Relaxed structures: In7AlAs8

In In7AlAs8, one In atom in 14 (site 2 of 2) was replaced by Zn, Cd or Sn. All runs used one cell of 32 atoms, in which the atoms and the lattice relaxed.

In7AlAs8 (I-4m2), relaxed in r2SCAN (VASP):
{"group": "I-4m2", "cell": {"a": 8.566, "c": 12.088}, "sites": [["Al", "2d", 0, 0.5, 0.75], ["As", "8i", 0, 0.2501, 0.125], ["As", "8i", 0, 0.2607, 0.6304], ["In", "2c", 0, 0.5, 0.25], ["In", "4e", 0, 0, 0.2505], ["In", "8g", 0.2494, 0.2494, 0.5]]}

Zn substituting for In (site 2 of 2) in In7AlAs8 (I-4m2), 1 in 14, relaxed in r2SCAN (VASP):
{"group": "P-4m2", "cell": {"a": 8.512, "c": 12.051}, "sites": [["Al", "1a", 0, 0, 0], ["Al", "1c", 0.5, 0.5, 0.5], ["As", "4j", 0, 0.2404, 0.881], ["As", "4j", 0, 0.2508, 0.3731], ["As", "4k", 0.2608, 0.5, 0.6206], ["As", "4k", 0.2632, 0.5, 0.1167], ["In", "1d", 0, 0, 0.5], ["In", "2g", 0, 0.5, 0.0035], ["In", "2g", 0, 0.5, 0.5009], ["In", "8l", 0.2516, 0.2539, 0.2463], ["Zn", "1b", 0.5, 0.5, 0]]}

Zn substituting for In (site 2 of 2) in In7AlAs8 (I-4m2), 1 in 14, relaxed in PBEsol (VASP):
{"group": "P-4m2", "cell": {"a": 8.491, "c": 12.007}, "sites": [["Al", "1a", 0, 0, 0], ["Al", "1c", 0.5, 0.5, 0.5], ["As", "4j", 0, 0.2411, 0.8808], ["As", "4j", 0, 0.2509, 0.373], ["As", "4k", 0.2603, 0.5, 0.621], ["As", "4k", 0.2638, 0.5, 0.1162], ["In", "1d", 0, 0, 0.5], ["In", "2g", 0, 0.5, 0.0037], ["In", "2g", 0, 0.5, 0.5011], ["In", "8l", 0.2515, 0.254, 0.2462], ["Zn", "1b", 0.5, 0.5, 0]]}

Cd substituting for In (site 2 of 2) in In7AlAs8 (I-4m2), 1 in 14, relaxed in r2SCAN (VASP):
{"group": "P-4m2", "cell": {"a": 8.534, "c": 12.164}, "sites": [["Al", "1a", 0, 0, 0], ["Al", "1c", 0.5, 0.5, 0.5], ["As", "4j", 0, 0.24, 0.8804], ["As", "4j", 0, 0.2495, 0.3757], ["As", "4k", 0.251, 0.5, 0.1253], ["As", "4k", 0.2606, 0.5, 0.6201], ["Cd", "1b", 0.5, 0.5, 0], ["In", "1d", 0, 0, 0.5], ["In", "2g", 0, 0.5, 0.0012], ["In", "2g", 0, 0.5, 0.501], ["In", "8l", 0.2497, 0.2509, 0.2495]]}

Cd substituting for In (site 2 of 2) in In7AlAs8 (I-4m2), 1 in 14, relaxed in PBEsol (VASP):
{"group": "P-4m2", "cell": {"a": 8.509, "c": 12.123}, "sites": [["Al", "1a", 0, 0, 0], ["Al", "1c", 0.5, 0.5, 0.5], ["As", "4j", 0, 0.2406, 0.8803], ["As", "4j", 0, 0.2496, 0.3756], ["As", "4k", 0.252, 0.5, 0.1247], ["As", "4k", 0.2601, 0.5, 0.6205], ["Cd", "1b", 0.5, 0.5, 0], ["In", "1d", 0, 0, 0.5], ["In", "2g", 0, 0.5, 0.0015], ["In", "2g", 0, 0.5, 0.5011], ["In", "8l", 0.2497, 0.251, 0.2493]]}

Sn substituting for In (site 2 of 2) in In7AlAs8 (I-4m2), 1 in 14, relaxed in r2SCAN (VASP):
{"group": "P-4m2", "cell": {"a": 8.6, "c": 12.114}, "sites": [["Al", "1a", 0, 0, 0], ["Al", "1c", 0.5, 0.5, 0.5], ["As", "4j", 0, 0.2384, 0.8802], ["As", "4j", 0, 0.2503, 0.3752], ["As", "4k", 0.2479, 0.5, 0.1258], ["As", "4k", 0.2608, 0.5, 0.6192], ["In", "1d", 0, 0, 0.5], ["In", "2g", 0, 0.5, 0.5006], ["In", "2g", 0, 0.5, 0.9965], ["In", "8l", 0.2475, 0.2511, 0.7489], ["Sn", "1b", 0.5, 0.5, 0]]}

Sn substituting for In (site 2 of 2) in In7AlAs8 (I-4m2), 1 in 14, relaxed in PBEsol (VASP):
{"group": "P-4m2", "cell": {"a": 8.58, "c": 12.072}, "sites": [["Al", "1a", 0, 0, 0], ["Al", "1c", 0.5, 0.5, 0.5], ["As", "4j", 0, 0.2388, 0.8799], ["As", "4j", 0, 0.2504, 0.3751], ["As", "4k", 0.2476, 0.5, 0.1259], ["As", "4k", 0.2602, 0.5, 0.6193], ["In", "1d", 0, 0, 0.5], ["In", "2g", 0, 0.5, 0.5005], ["In", "2g", 0, 0.5, 0.9962], ["In", "8l", 0.2474, 0.2513, 0.7489], ["Sn", "1b", 0.5, 0.5, 0]]}
